Relaxed structures: SrPr2Sc2O7

In SrPr2Sc2O7, every Sr atom was replaced by Ca, Ba or Pb. Each began in the structure of SrPr2Sc2O7, and the atoms and the lattice relaxed within its symmetry.

CaPr2Sc2O7 (I4/mmm), held on the lattice of SrPr2Sc2O7, spin-polarized, relaxed in PBEsol (VASP):
{"group": "I4/mmm", "cell": {"a": 4.017, "c": 20.384}, "sites": [["Ca", "2a", 0, 0, 0], ["O", "2b", 0, 0, 0.5], ["O", "4e", 0, 0, 0.2901], ["O", "8g", 0, 0.5, 0.1096], ["Pr", "4e", 0, 0, 0.1834], ["Sc", "4e", 0, 0, 0.401]]}
